Relaxed structures: Ca4Zn2N2BiSb

The Bi and Sb atoms of Ca4Zn2N2BiSb were arranged in different patterns on the sites that they share. All patterns used one cell of 20 atoms with 4 of these sites, and the atoms and the lattice relaxed.

Ca4Zn2N2BiSb (I4/mmm), relaxed in r2SCAN (VASP):
{"group": "I4/mmm", "cell": {"a": 7.109, "c": 8.096}, "sites": [["Bi", "2a", 0, 0, 0], ["Ca", "8f", 0.25, 0.25, 0.25], ["N", "4d", 0, 0.5, 0.25], ["Sb", "2b", 0, 0, 0.5], ["Zn", "4c", 0, 0.5, 0]]}

Ca4Zn2N2BiSb (P4/mmm), P4/mmm order with 100% unlike pairs, relaxed in r2SCAN (VASP):
{"group": "P4/mmm", "cell": {"a": 5.026, "c": 8.099}, "sites": [["Bi", "1d", 0.5, 0.5, 0.5], ["Ca", "4i", 0, 0.5, 0.247], ["N", "2g", 0, 0, 0.2484], ["Sb", "1c", 0.5, 0.5, 0], ["Zn", "1a", 0, 0, 0], ["Zn", "1b", 0, 0, 0.5]]}

Ca4Zn2N2BiSb (P4/mmm), P4/mmm order with 100% unlike pairs, relaxed in PBEsol (VASP):
{"group": "P4/mmm", "cell": {"a": 4.966, "c": 8.055}, "sites": [["Bi", "1d", 0.5, 0.5, 0.5], ["Ca", "4i", 0, 0.5, 0.2468], ["N", "2g", 0, 0, 0.2484], ["Sb", "1c", 0.5, 0.5, 0], ["Zn", "1a", 0, 0, 0], ["Zn", "1b", 0, 0, 0.5]]}

Ca4Zn2N2BiSb (P4/mmm), P4/mmm order with 0% unlike pairs, relaxed in r2SCAN (VASP):
{"group": "P4/mmm", "cell": {"a": 7.114, "c": 4.045}, "sites": [["Bi", "1c", 0.5, 0.5, 0], ["Ca", "4k", 0.2467, 0.2467, 0.5], ["N", "2e", 0, 0.5, 0.5], ["Sb", "1a", 0, 0, 0], ["Zn", "2f", 0, 0.5, 0]]}

Ca4Zn2N2BiSb (P4/mmm), P4/mmm order with 0% unlike pairs, relaxed in PBEsol (VASP):
{"group": "P4/mmm", "cell": {"a": 7.029, "c": 4.022}, "sites": [["Bi", "1c", 0.5, 0.5, 0], ["Ca", "4k", 0.2465, 0.2465, 0.5], ["N", "2e", 0, 0.5, 0.5], ["Sb", "1a", 0, 0, 0], ["Zn", "2f", 0, 0.5, 0]]}
